Magnetic moments of Sr3Co4Sb4 (Fmm2)

The starting structure is that of Sr3Ir4Sn4 (I-43m), with Ir replaced by Co, and Sn replaced by Sb.

VASP relaxed the atoms and the lattice in PBE, with PBE PAW potentials (Co, Sr_sv, Sb), a 520 eV cutoff, Gaussian smearing of 0.1 eV and 4×4×3 k-points along the computed cell's own vectors. The spins are collinear and spin–orbit coupling is left out, so no moment has an orbital part. An atom's moment is the part within a sphere round it, so the atoms' moments needn't add up to the cell's. In a test, such moments on V to Ni lay typically 0.2 to 0.4 μB from measured ordered moments. In a test, a search of spin orders like the one below ended with antiparallel spins for three in four known antiferromagnets, and with parallel ones for seven in eight ferromagnets.

Computing times, on virtual CPUs of a shared server
Method | k-points | Work | Runs | Total CPU time
PBE (VASP) | 4×4×3 | 1 cell of 22 atoms, relaxed | 7 | 4.7 h
A total includes any relaxation, mostly from another method's geometry, and further runs for band edges, spin states, other properties or references, whose cells and meshes can differ.

The relaxed crystal lies within 0.1 Å of the higher symmetry I-43m. In a test of crystals so near a higher symmetry, about one in twenty had stopped over 1 meV per atom short of its minimum. The PBE formation energy is against the pure elements, each relaxed by the same method, and has no fitted corrections. In a test on known compounds, such values lay typically 0.05 eV per atom from measured enthalpies, and over 0.18 in one case of ten. It doesn't show whether the crystal is stable against other compounds.

The crystal is orthorhombic (Fmm2). Its 22-atom cell in POSCAR format:
Sr3Co4Sb4
1.0
-3.9607 3.9607 3.955
3.9607 -3.9607 3.955
7.9002 7.9002 0
Co Sr Sb
8 6 8
Direct
0.9999 0.7555 0
0.6234 0.6234 0.3765
0.1234 0.1234 0.1235
0.7555 0.9999 0
0.4999 0.2555 0.5
0.1234 0.1234 0.8765
0.6234 0.6234 0.6235
0.2555 0.4999 0.5
0.5001 0.5001 0
0.7481 0.2481 0.25
0.2481 0.7481 0.25
0.0001 0.0001 0.5
0.2481 0.7481 0.75
0.7481 0.2481 0.75
0.3832 0.9999 0
0.8093 0.8093 0.1909
0.9999 0.3832 0
0.3093 0.3093 0.3091
0.8832 0.4999 0.5
0.3093 0.3093 0.6909
0.4999 0.8832 0.5
0.8093 0.8093 0.8091

Spin moments in μB, in the same order of atoms:
PBE: 0.82 −0.86 0.86 0.82 −0.82 0.86 −0.86 −0.82 0.00 0.00 0.00 0.00 0.00 0.00 0.01 0.01 0.01 −0.01 −0.01 −0.01 −0.01 0.01

Property | Method and value
Net spin moment of the 22-atom cell | PBE gives 0.00 μB
Formation energy | PBE gives −0.423 eV/atom
Volume | PBE gives 22.50 Å³ per atom

In PBE the state given has antiparallel spins that cancel, and no gap or one of under 0.1 eV. Its spins started with sizes of 2.5 μB on Co. The cell was doubled to hold this order. The crystal was first relaxed from a start with parallel spins, and two other patterns of signs were then tried at that geometry. The lower lay 5 meV per atom of Co below the first state, so it was relaxed in its turn and is the one given. The first had parallel spins, with a net moment of 4.27 μB for this cell. So small a difference leaves the true order open. The relaxation kept the symmetry of the atoms and their starting spins. Any distortions of under 0.02 Å were then averaged out. The crystal started in the space group I-43m and ended in Fmm2. That change may belong to this one state at 0 K, and need not be seen in a sample.